Relaxed structures: Pd9Ni2Au

Hydrostatic pressure was applied to Pd9Ni2Au. The atoms and the lattice relaxed at each pressure.

Pd9Ni2Au (P4/mmm), at 3 GPa, spin-polarized, relaxed in PBEsol (VASP):
{"group": "P4/mmm", "cell": {"a": 3.826, "c": 11.421}, "sites": [["Au", "1a", 0, 0, 0], ["Ni", "2g", 0, 0, 0.3388], ["Pd", "1c", 0.5, 0.5, 0], ["Pd", "2e", 0, 0.5, 0.5], ["Pd", "2h", 0.5, 0.5, 0.3387], ["Pd", "4i", 0, 0.5, 0.1768]]}

Pd9Ni2Au (P4/mmm), at 3 GPa, spin-polarized, relaxed in r2SCAN (VASP) (doubtful):
{"group": "P4/mmm", "cell": {"a": 3.87, "c": 11.508}, "sites": [["Au", "1a", 0, 0, 0], ["Ni", "2g", 0, 0, 0.337], ["Pd", "1c", 0.5, 0.5, 0], ["Pd", "2e", 0, 0.5, 0.5], ["Pd", "2h", 0.5, 0.5, 0.3388], ["Pd", "4i", 0, 0.5, 0.1774]]}

Pd9Ni2Au (P4/mmm), at 6 GPa, spin-polarized, relaxed in PBEsol (VASP):
{"group": "P4/mmm", "cell": {"a": 3.809, "c": 11.368}, "sites": [["Au", "1a", 0, 0, 0], ["Ni", "2g", 0, 0, 0.3388], ["Pd", "1c", 0.5, 0.5, 0], ["Pd", "2e", 0, 0.5, 0.5], ["Pd", "2h", 0.5, 0.5, 0.3386], ["Pd", "4i", 0, 0.5, 0.1768]]}

Pd9Ni2Au (P4/mmm), at 6 GPa, spin-polarized, relaxed in r2SCAN (VASP) (doubtful):
{"group": "P4/mmm", "cell": {"a": 3.851, "c": 11.453}, "sites": [["Au", "1a", 0, 0, 0], ["Ni", "2g", 0, 0, 0.3372], ["Pd", "1c", 0.5, 0.5, 0], ["Pd", "2e", 0, 0.5, 0.5], ["Pd", "2h", 0.5, 0.5, 0.3388], ["Pd", "4i", 0, 0.5, 0.1773]]}

Pd9Ni2Au (P4/mmm), at 9 GPa, spin-polarized, relaxed in PBEsol (VASP):
{"group": "P4/mmm", "cell": {"a": 3.793, "c": 11.32}, "sites": [["Au", "1a", 0, 0, 0], ["Ni", "2g", 0, 0, 0.3388], ["Pd", "1c", 0.5, 0.5, 0], ["Pd", "2e", 0, 0.5, 0.5], ["Pd", "2h", 0.5, 0.5, 0.3386], ["Pd", "4i", 0, 0.5, 0.1768]]}

Pd9Ni2Au (P4/mmm), at 9 GPa, spin-polarized, relaxed in r2SCAN (VASP) (doubtful):
{"group": "P4/mmm", "cell": {"a": 3.833, "c": 11.402}, "sites": [["Au", "1a", 0, 0, 0], ["Ni", "2g", 0, 0, 0.3374], ["Pd", "1c", 0.5, 0.5, 0], ["Pd", "2e", 0, 0.5, 0.5], ["Pd", "2h", 0.5, 0.5, 0.3388], ["Pd", "4i", 0, 0.5, 0.1773]]}

Pd9Ni2Au (P4/mmm), at 12 GPa, spin-polarized, relaxed in PBEsol (VASP):
{"group": "P4/mmm", "cell": {"a": 3.779, "c": 11.275}, "sites": [["Au", "1a", 0, 0, 0], ["Ni", "2g", 0, 0, 0.3388], ["Pd", "1c", 0.5, 0.5, 0], ["Pd", "2e", 0, 0.5, 0.5], ["Pd", "2h", 0.5, 0.5, 0.3386], ["Pd", "4i", 0, 0.5, 0.1768]]}

Pd9Ni2Au (P4/mmm), at 12 GPa, spin-polarized, relaxed in r2SCAN (VASP) (doubtful):
{"group": "P4/mmm", "cell": {"a": 3.817, "c": 11.355}, "sites": [["Au", "1a", 0, 0, 0], ["Ni", "2g", 0, 0, 0.3375], ["Pd", "1c", 0.5, 0.5, 0], ["Pd", "2e", 0, 0.5, 0.5], ["Pd", "2h", 0.5, 0.5, 0.3387], ["Pd", "4i", 0, 0.5, 0.1772]]}
